Monoclinic Sn3ZnO4 from first principles

Sn3ZnO4 was built from Sn3GeO4 (Cm; itself made from SnO by substitution) by replacing Ge by Zn.

How was it computed?
We optimised the atoms and lattice with plane-wave rev-vdW-DF2 in VASP, keeping the symmetry. We then ran the hybrid HSE06@PBE (GPAW) on the result.

Computing times, on virtual CPUs of a shared server
Method | k-points | One run
rev-vdW-DF2 (VASP) | 9×9×1 | not given
HSE06@PBE (GPAW) | 4×4×1 | 4.5 min on 6 CPUs
One run is the wall time to compute the 16-atom cell from scratch, at fixed geometry with those k-points, plus any analysis of its bands, orbitals and charges, which differs between methods.

An atom moved by 1.6 Å as the cell relaxed, so its bonds may not be those that it was built with. The cell's proportions changed by 27% as it relaxed. A machine-learned potential finds that this structure, once disturbed, distorts and gains at least 37 meV per atom. The relaxed crystal lies within 0.1 Å of the higher symmetry C2/m. In a test of crystals so near a higher symmetry, about one in twenty had stopped over 1 meV per atom short of its minimum.

Where are the atoms?
The crystal is monoclinic (Cm). Its primitive cell in extended XYZ format, in Å:
16
Lattice="2.7426 -2.094 -0.3236 2.7426 2.094 -0.3236 -2.5061 0 23.4239" pbc="T T T"
O 2.228 0 0.303
O 3.435 0 6.399
O 0.161 0 2.064
O 0.37 0 8.28
O 0.897 0 11.729
O -0.371 0 17.499
O -0.983 0 14.064
O 2.052 0 18.731
Zn -1.128 0 12.027
Zn 1.04 0 13.764
Sn -2.428 0 23.276
Sn -0.061 0 6.112
Sn 2.311 0 2.515
Sn 3.872 0 8.569
Sn 1.613 0 16.562
Sn 0.063 0 19.666

Zn has 4 O at 2.04 to 2.21 Å; Sn has 4 O at 2.19 to 2.31 Å.

What does the calculation predict?
Band gap (eV): rev-vdW-DF2 gives 1.18, HSE06@PBE gives 2.09
Formation energy (eV/atom): rev-vdW-DF2 gives −1.280
Volume per atom (Å³): rev-vdW-DF2 gives 16.60

In rev-vdW-DF2 the gap is indirect; the valence edge is mainly O p.